Crystal record: Al3GaP2N2 (I4/mmm)

This crystal was derived from GaN (Fm-3m) by replacing 50% of the N by P in an ordered pattern, then replacing 75% of the Ga by Al in an ordered pattern.

Structure relaxed by r2SCAN in our DFT code. Also run on that structure: RPA@r2SCAN (VASP). Relaxed separately: the hybrid HSE06 (our DFT code).

Computing times, on virtual CPUs of a shared Intel Xeon server
Method | k-points | One run
r2SCAN (our DFT code) | 9×9×9 | 65 s on 1 CPU
HSE06 (our DFT code) | 7×7×7 | 91 s on 2 CPUs
RPA@r2SCAN (VASP) | n/a | not given
One run is the wall time to compute the 8-atom cell from scratch, at fixed geometry with those k-points, plus any analysis of its bands, orbitals and charges, which differs between methods. The RPA's time for a cell covers about twenty starts of its program, on the primitive cell and several k-meshes, which count as one run.

A machine-learned potential finds that this structure, once disturbed, distorts and gains at least 462 meV per atom. The formation energy's elemental references include orthorhombic P. The RPA's numerical error is about 5 meV per atom in a crystal with a clear gap and 15 in one without, or at times three times that, so it doesn't resolve smaller differences. HSE06 tends to make a metal's bands too wide and its moments too large, so a GGA is often nearer to measurement. The density of states is a broadened average over interpolated bands, and can be 20% or more from the value at the Fermi level itself.

The crystal is tetragonal (I4/mmm). Its primitive cell in extended XYZ format, in Å:
8
Lattice="-3.2804 -3.2804 0 -3.2804 3.2804 0 3.2804 0 -4.7102" pbc="T T T"
P -3.28 0 -2.355
P 0 0 -2.355
N -1.64 1.64 -4.608
N -1.64 1.64 -0.102
Al 0 0 0
Al -3.28 0 0
Al -1.64 1.64 -2.355
Ga -1.64 -1.64 -2.355

Property | r2SCAN | HSE06 | RPA@r2SCAN
Formation energy (eV/atom) | −0.128 | −0.054 | −0.159
Volume per atom (Å³) | 12.67 | 12.58 | n/a
Density of states within 0.4 eV of E_F (states/eV per atom) | 0.23 | 0.16 | n/a

It has no band gap in r2SCAN, and the states at the Fermi level are mainly N p and P p. It has none in HSE06 either. GAM in the program VASP disagrees on the formation energy, giving 0.534 eV/atom.

At 0 K, r2SCAN finds it unstable, with imaginary vibration at the zone centre (down to 293i cm⁻¹).